Crystal record: In3Ga4As3Sb4 (R3m)

The starting structure is that of GaSb (F-43m), with 3/7 of the Ga replaced by In and 3/7 of the Sb replaced by As in one ordered arrangement.

Method
The geometry is from PBE (420 eV cutoff) under symmetry constraints. Values from the machine-learned potential MACE-MPA-0+D3(BJ) follow a separate relaxation.

Computing times, on virtual CPUs of a shared Intel Xeon (Granite Rapids) server
Method | k-points | One run
PBE | 7×7×7 | 2.6 min on 12 CPUs
HSEsol | 4×4×4 | 10 min on 12 CPUs
MACE-MPA-0+D3(BJ) | n/a | under 1 s on 1 CPU
One run is the wall time to compute the 14-atom cell from scratch, at fixed geometry with those k-points, plus any analysis of its bands, orbitals and charges, which differs between methods.

Structure
data_In3Ga4As3Sb4
_symmetry_space_group_name_H-M 'R3m'
_symmetry_Int_Tables_number 160
_cell_length_a 4.387
_cell_length_b 4.387
_cell_length_c 75.327
_cell_angle_alpha 90
_cell_angle_beta 90
_cell_angle_gamma 120
loop_
_atom_site_label
_atom_site_fract_x
_atom_site_fract_y
_atom_site_fract_z
Ga1 0 0 0.9998
Ga2 0 0 0.2855
Ga3 0 0 0.5763
Ga4 0 0 0.1422
As1 0 0 0.6094
As2 0 0 0.7469
As3 0 0 0.0329
In1 0 0 0.8598
In2 0 0 0.4254
In3 0 0 0.7113
Sb1 0 0 0.3213
Sb2 0 0 0.8976
Sb3 0 0 0.1778
Sb4 0 0 0.4636

Properties
Property | Method and value
Formation energy (eV/atom) | PBE gives −0.179, MACE-MPA-0+D3(BJ) gives −0.125
Volume per atom (Å³) | PBE gives 29.90, MACE-MPA-0+D3(BJ) gives 28.68
Bulk modulus (GPa) | MACE-MPA-0+D3(BJ) gives 52

It has no band gap in PBE.

Stability
At 0 K, MACE-MPA-0+D3(BJ) finds no imaginary vibration in a supercell of 56 atoms.